Relaxed structures: MoCoNi2Si5

One point defect at a time was put into MoCoNi2Si5: Ni-on-Co antisite; Mo-on-Co antisite. The perfect cell has 45 atoms. Its lattice was held, and the atoms relaxed.

MoCoNi2Si5 (I-4m2), relaxed in PBEsol:
{"group": "I-4m2", "cell": {"a": 3.758, "c": 16.853}, "sites": [["Co", "2b", 0, 0, 0.5], ["Mo", "2d", 0, 0.5, 0.75], ["Ni", "4e", 0, 0, 0.1592], ["Si", "2c", 0, 0.5, 0.25], ["Si", "4f", 0, 0.5, 0.0744], ["Si", "4f", 0, 0.5, 0.5824]]}

A neutral Ni-on-Co antisite in MoCoNi2Si5 (I-4m2), 45-atom cell, relaxed in r2SCAN:
{"group": "I-4", "cell": {"a": 8.412, "c": 16.91}, "sites": [["Co", "8g", 0.1008, 0.7001, 0.4999], ["Mo", "2d", 0, 0.5, 0.75], ["Mo", "8g", 0.1001, 0.2003, 0.2501], ["Ni", "2a", 0, 0, 0], ["Ni", "4e", 0, 0, 0.3413], ["Ni", "8g", 0.0993, 0.7004, 0.8418], ["Ni", "8g", 0.0999, 0.7006, 0.1582], ["Si", "2c", 0, 0.5, 0.25], ["Si", "4f", 0, 0.5, 0.0742], ["Si", "4f", 0, 0.5, 0.5818], ["Si", "8g", 0.0989, 0.2, 0.5742], ["Si", "8g", 0.0993, 0.2, 0.4181], ["Si", "8g", 0.1002, 0.2003, 0.7493], ["Si", "8g", 0.1012, 0.202, 0.0825], ["Si", "8g", 0.1013, 0.202, 0.9245]]}

A neutral Ni-on-Co antisite in MoCoNi2Si5 (I-4m2), 45-atom cell, relaxed in PBEsol:
{"group": "I-4", "cell": {"a": 8.404, "c": 16.853}, "sites": [["Co", "8g", 0.1008, 0.7001, 0.4999], ["Mo", "2d", 0, 0.5, 0.75], ["Mo", "8g", 0.1001, 0.2002, 0.2501], ["Ni", "2a", 0, 0, 0], ["Ni", "4e", 0, 0, 0.3411], ["Ni", "8g", 0.0994, 0.7003, 0.8415], ["Ni", "8g", 0.0999, 0.7005, 0.1586], ["Si", "2c", 0, 0.5, 0.25], ["Si", "4f", 0, 0.5, 0.0744], ["Si", "4f", 0, 0.5, 0.5822], ["Si", "8g", 0.0989, 0.2, 0.5744], ["Si", "8g", 0.0992, 0.2001, 0.4176], ["Si", "8g", 0.1002, 0.2003, 0.7494], ["Si", "8g", 0.1012, 0.2021, 0.083], ["Si", "8g", 0.1013, 0.2019, 0.9243]]}

A neutral Mo-on-Co antisite in MoCoNi2Si5 (I-4m2), 45-atom cell, relaxed in r2SCAN (doubtful: a reported test of magnetic order or of stability may not show what is said of it):
45
Lattice="-7.524 3.762 0 3.762 7.524 0 1.881 -5.643 -8.4548" pbc="T T T"
Co -0.009 -3.844 -8.403
Co 0.054 3.875 -8.361
Co -0.054 0.038 -8.348
Si 1.932 -0.102 -7.256
Si -1.906 3.734 -7.202
Si 1.904 3.796 -7.183
Si 1.863 -3.751 -7.134
Si -1.923 0.111 -7.134
Si 3.799 1.781 -7.11
Si 0.012 -1.879 -7.02
Si -3.778 -1.775 -7.046
Si -0.043 1.934 -6.988
Si -3.772 1.826 -6.9
Ni 1.919 1.74 -5.949
Ni -1.891 -1.701 -5.807
Ni -1.904 5.627 -5.737
Ni 1.849 -1.897 -5.638
Ni -1.877 1.972 -5.606
Si 1.889 3.802 -4.768
Si -1.818 0.046 -4.191
Si 1.835 0.055 -4.215
Mo -3.783 1.933 -4.173
Mo 0.033 5.57 -4.16
Si -1.902 7.46 -4.213
Mo -0.063 -1.999 -4.128
Mo 0.193 2.111 -4.128
Si -1.924 3.849 -4.143
Mo -3.956 5.832 -4.078
Ni 0.023 0.047 -2.723
Ni 0.008 7.597 -2.722
Ni -3.811 3.76 -2.647
Ni -0.228 3.869 -2.459
Ni -3.534 7.609 -2.438
Si 1.874 3.042 -2.222
Si -0.225 5.784 -1.393
Si -3.521 9.555 -1.392
Si -3.752 1.896 -1.339
Si -0.095 1.853 -1.339
Si -3.715 5.615 -1.297
Si 1.886 7.466 -1.295
Si -5.623 3.842 -1.199
Si -1.986 3.756 -1.12
Si -1.8 7.606 -1.088
Mo 1.895 4.994 -0.527
Co -5.683 5.793 -0.038

A neutral Mo-on-Co antisite in MoCoNi2Si5 (I-4m2), 45-atom cell, relaxed in PBEsol (doubtful: a reported test of magnetic order or of stability may not show what is said of it):
45
Lattice="-7.5167 3.7583 0 3.7583 7.5167 0 1.8792 -5.6375 -8.4265" pbc="T T T"
Co -0.011 -3.85 -8.374
Co -0.043 0.039 -8.314
Co 0.048 3.882 -8.335
Si 1.948 -0.113 -7.243
Si -1.919 3.728 -7.191
Si 1.899 3.795 -7.164
Si 1.861 -3.747 -7.104
Si -1.922 0.12 -7.112
Si 3.8 1.789 -7.065
Si 0.015 -1.879 -6.982
Si -3.776 -1.767 -7.014
Si -3.77 1.827 -6.868
Si -0.048 1.942 -6.95
Ni 1.914 1.726 -5.926
Ni -1.887 -1.686 -5.789
Ni -1.896 5.619 -5.708
Ni 1.844 -1.9 -5.609
Ni -1.879 1.978 -5.581
Si 1.887 3.803 -4.753
Si 1.83 0.048 -4.2
Si -1.816 0.053 -4.178
Mo -3.782 1.933 -4.16
Si -1.899 7.45 -4.18
Mo -0.072 -1.999 -4.109
Mo 0.189 2.107 -4.123
Si -1.921 3.85 -4.117
Mo 0.043 5.564 -4.144
Mo -3.95 5.824 -4.072
Ni 0.022 0.055 -2.721
Ni 0.011 7.593 -2.717
Ni -3.808 3.763 -2.643
Ni -0.226 3.858 -2.449
Ni -3.531 7.596 -2.426
Si 1.873 3.018 -2.235
Si -0.219 5.777 -1.401
Si -3.523 9.548 -1.4
Si -3.751 1.898 -1.346
Si -0.106 1.852 -1.338
Si -3.698 5.615 -1.295
Si 1.884 7.435 -1.287
Si -5.62 3.854 -1.204
Si -1.986 3.747 -1.112
Si -1.792 7.602 -1.082
Mo 1.893 4.958 -0.547
Co -5.678 5.802 -0.041
